Relaxed structures: BaCa2Mg2Sn2

Films of BaCa2Mg2Sn2 with (10-11) faces were cut to different thicknesses. Each has the bulk's composition, and bare surfaces. Indices refer to the conventional cell of the ordered crystal (R-3m). The in-plane lattice was held at the bulk's, and all atoms relaxed.

The (10-11) surface of BaCa2Mg2Sn2 (R-3m), 4.3 Å film, relaxed in PBEsol (our DFT code):
7
Lattice="9.9499 -0.0008 0 -1.2832 4.8885 0 0 0 16.7372" pbc="T T F"
Mg 7.062 4.467 6.16
Ca 4.856 1.275 7.346
Sn 1.763 0.463 8.159
Ba 8.667 2.275 8.369
Sn 5.621 4.088 8.578
Ca 2.528 3.276 9.391
Mg 0.322 0.084 10.577

The (10-11) surface of BaCa2Mg2Sn2 (R-3m), 8.7 Å film, relaxed in PBEsol (our DFT code):
14
Lattice="9.9499 -0.0008 0 -1.2832 4.8885 0 0 0 21.0626" pbc="T T F"
Mg 7.653 4.622 6.668
Ca 5.099 1.339 7.085
Sn 1.689 0.443 7.739
Ca 2.485 3.265 8.762
Sn 5.536 4.066 8.809
Ba 8.893 2.334 9.062
Mg 5.301 1.392 10.388
Mg 2.083 0.547 10.675
Ba 7.158 4.492 12.001
Sn 0.565 2.761 12.253
Ca 3.616 3.562 12.3
Sn 5.695 1.495 13.323
Ca 2.285 0.6 13.977
Mg 8.397 2.204 14.395

The (10-11) surface of BaCa2Mg2Sn2 (R-3m), 8.7 Å film, relaxed in r2SCAN (VASP):
14
Lattice="10.1749 0.0456 0 -1.2895 4.9122 0 0 0 21.0626" pbc="T T F"
Mg 7.848 4.685 6.613
Ca 5.323 1.397 7.031
Sn 1.705 0.447 7.734
Ca 2.575 3.301 8.702
Sn 5.676 4.115 8.778
Ba 9.128 2.396 9.028
Mg 5.418 1.422 10.396
Mg 2.142 0.562 10.667
Ba 7.318 4.546 12.034
Sn 0.595 2.782 12.284
Ca 3.696 3.595 12.36
Sn 5.855 1.537 13.329
Ca 2.237 0.587 14.032
Mg 8.597 2.257 14.45

The (10-11) surface of BaCa2Mg2Sn2 (R-3m), 13.0 Å film, relaxed in PBEsol (our DFT code):
21
Lattice="9.9499 -0.0008 0 -1.2832 4.8885 0 0 0 25.388" pbc="T T F"
Mg 7.404 4.556 6.569
Ca 5.017 1.317 7.09
Sn 1.494 0.392 7.524
Ca 2.265 3.207 8.566
Ba 8.652 2.271 8.955
Sn 5.386 4.027 8.971
Mg 1.877 0.493 10.392
Mg 5.182 1.36 10.357
Sn 0.488 2.741 11.947
Ca 3.593 3.556 11.891
Ba 7.384 4.551 12.694
Sn 5.613 1.473 13.441
Ca 2.508 0.658 13.497
Mg 0.919 2.854 15.031
Mg 4.224 3.721 14.996
Sn 0.715 0.188 16.417
Ba 7.399 1.942 16.433
Ca 3.836 1.007 16.822
Sn 4.607 3.822 17.864
Ca 1.084 2.897 18.298
Mg 7.364 4.546 18.819

The (10-11) surface of BaCa2Mg2Sn2 (R-3m), 13.0 Å film, relaxed in r2SCAN (VASP):
21
Lattice="10.1749 0.0456 0 -1.2895 4.9122 0 0 0 25.388" pbc="T T F"
Mg 7.639 4.63 6.457
Ca 5.276 1.385 6.999
Sn 1.494 0.392 7.502
Ca 2.343 3.24 8.446
Ba 8.882 2.332 8.913
Sn 5.498 4.069 8.931
Mg 5.312 1.394 10.326
Mg 1.94 0.509 10.367
Ca 3.671 3.589 11.868
Sn 0.531 2.765 11.963
Ba 7.572 4.613 12.694
Sn 5.727 1.503 13.425
Ca 2.588 0.679 13.52
Mg 4.319 3.759 15.021
Mg 0.947 2.874 15.062
Sn 0.761 0.2 16.457
Ba 7.552 1.982 16.475
Ca 3.916 1.028 16.942
Sn 4.764 3.876 17.886
Ca 0.982 2.883 18.389
Mg 7.505 4.596 18.931
